Relaxed structures: Mg6GaO8

One point defect at a time was put into Mg6GaO8: O vacancy (5-fold site); Mg vacancy; Mg interstitial. The perfect cell has 30 atoms. Its lattice was held, and the atoms relaxed.

Mg6GaO8 (Fm-3m), relaxed in r2SCAN:
{"group": "Fm-3m", "cell": {"a": 8.398}, "sites": [["Ga", "4a", 0, 0, 0], ["Mg", "24d", 0, 0.25, 0.25], ["O", "8c", 0.25, 0.25, 0.25], ["O", "24e", 0, 0, 0.2343]]}

Mg6GaO8 (Fm-3m), relaxed in PBEsol:
{"group": "Fm-3m", "cell": {"a": 8.416}, "sites": [["Ga", "4a", 0, 0, 0], ["Mg", "24d", 0, 0.25, 0.25], ["O", "8c", 0.25, 0.25, 0.25], ["O", "24e", 0, 0, 0.2348]]}

A neutral O vacancy (5-fold site) in Mg6GaO8 (Fm-3m), 30-atom cell, relaxed in r2SCAN:
{"group": "Amm2", "cell": {"a": 8.398, "b": 8.398, "c": 8.398}, "sites": [["Ga", "2a", 0, 0, 0.0024], ["Ga", "2b", 0.5, 0, 0.4815], ["Mg", "4c", 0.2271, 0, 0.748], ["Mg", "4c", 0.2444, 0, 0.2486], ["Mg", "4d", 0, 0.2473, 0.2528], ["Mg", "4e", 0.5, 0.2284, 0.2407], ["Mg", "8f", 0.2495, 0.248, 0.0008], ["O", "2a", 0, 0, 0.2385], ["O", "2a", 0, 0, 0.7656], ["O", "2b", 0.5, 0, 0.2574], ["O", "4c", 0.2385, 0, 0.9983], ["O", "4c", 0.2741, 0, 0.5103], ["O", "4d", 0, 0.2345, 0.0022], ["O", "4e", 0.5, 0.2295, 0.5037], ["O", "8f", 0.257, 0.2469, 0.7518]]}

A neutral O vacancy (5-fold site) in Mg6GaO8 (Fm-3m), 30-atom cell, relaxed in PBEsol:
{"group": "Amm2", "cell": {"a": 8.416, "b": 8.416, "c": 8.416}, "sites": [["Ga", "2a", 0, 0, 0.0023], ["Ga", "2b", 0.5, 0, 0.4816], ["Mg", "4c", 0.2276, 0, 0.7483], ["Mg", "4c", 0.2446, 0, 0.2485], ["Mg", "4d", 0, 0.2474, 0.2528], ["Mg", "4e", 0.5, 0.229, 0.2411], ["Mg", "8f", 0.2495, 0.248, 0.0008], ["O", "2a", 0, 0, 0.239], ["O", "2a", 0, 0, 0.7651], ["O", "2b", 0.5, 0, 0.2569], ["O", "4c", 0.2391, 0, 0.9983], ["O", "4c", 0.2737, 0, 0.5103], ["O", "4d", 0, 0.2349, 0.0023], ["O", "4e", 0.5, 0.23, 0.5035], ["O", "8f", 0.257, 0.2468, 0.7518]]}

A neutral Mg vacancy in Mg6GaO8 (Fm-3m), 30-atom cell, relaxed in r2SCAN:
{"group": "C2/m", "cell": {"a": 8.398, "b": 8.398, "c": 8.398, "beta": 90.0}, "sites": [["Ga", "4i", 0.2468, 0, 0.2469], ["Mg", "2b", 0, 0.5, 0], ["Mg", "2c", 0, 0, 0.5], ["Mg", "2d", 0, 0.5, 0.5], ["Mg", "4e", 0.25, 0.25, 0], ["Mg", "4f", 0.25, 0.25, 0.5], ["Mg", "8j", 0.0028, 0.2411, 0.7568], ["O", "4g", 0, 0.2606, 0], ["O", "4h", 0, 0.2514, 0.5], ["O", "4i", 0.0171, 0.5, 0.7494], ["O", "4i", 0.0186, 0, 0.2641], ["O", "4i", 0.2383, 0.5, 0.9816], ["O", "4i", 0.2499, 0, 0.4851], ["O", "8j", 0.2492, 0.2353, 0.2496]]}

A neutral Mg vacancy in Mg6GaO8 (Fm-3m), 30-atom cell, relaxed in PBEsol:
{"group": "C2/m", "cell": {"a": 8.416, "b": 8.416, "c": 8.416, "beta": 90.0}, "sites": [["Ga", "4i", 0.2469, 0, 0.247], ["Mg", "2b", 0, 0.5, 0], ["Mg", "2c", 0, 0, 0.5], ["Mg", "2d", 0, 0.5, 0.5], ["Mg", "4e", 0.25, 0.25, 0], ["Mg", "4f", 0.25, 0.25, 0.5], ["Mg", "8j", 0.0028, 0.2412, 0.7568], ["O", "4g", 0, 0.2605, 0], ["O", "4h", 0, 0.2513, 0.5], ["O", "4i", 0.0166, 0.5, 0.7491], ["O", "4i", 0.0182, 0, 0.2638], ["O", "4i", 0.2386, 0.5, 0.9819], ["O", "4i", 0.25, 0.5, 0.5144], ["O", "8j", 0.2492, 0.2358, 0.2496]]}

A neutral Mg interstitial in Mg6GaO8 (Fm-3m), 30-atom cell, relaxed in r2SCAN:
{"group": "P4/mmm", "cell": {"a": 5.939, "c": 8.398}, "sites": [["Ga", "1a", 0, 0, 0], ["Ga", "1d", 0.5, 0.5, 0.5], ["Mg", "1b", 0, 0, 0.5], ["Mg", "2e", 0, 0.5, 0.5], ["Mg", "2f", 0, 0.5, 0], ["Mg", "8r", 0.2537, 0.2537, 0.243], ["O", "2g", 0, 0, 0.2527], ["O", "2h", 0.5, 0.5, 0.2735], ["O", "4i", 0, 0.5, 0.2499], ["O", "4j", 0.232, 0.232, 0], ["O", "4k", 0.2525, 0.2525, 0.5]]}

A neutral Mg interstitial in Mg6GaO8 (Fm-3m), 30-atom cell, relaxed in PBEsol:
{"group": "P4/mmm", "cell": {"a": 5.951, "c": 8.416}, "sites": [["Ga", "1a", 0, 0, 0], ["Ga", "1d", 0.5, 0.5, 0.5], ["Mg", "1b", 0, 0, 0.5], ["Mg", "2e", 0, 0.5, 0.5], ["Mg", "2f", 0, 0.5, 0], ["Mg", "8r", 0.2535, 0.2535, 0.2432], ["O", "2g", 0, 0, 0.2531], ["O", "2h", 0.5, 0.5, 0.2733], ["O", "4i", 0, 0.5, 0.25], ["O", "4j", 0.2324, 0.2324, 0], ["O", "4k", 0.2523, 0.2523, 0.5]]}
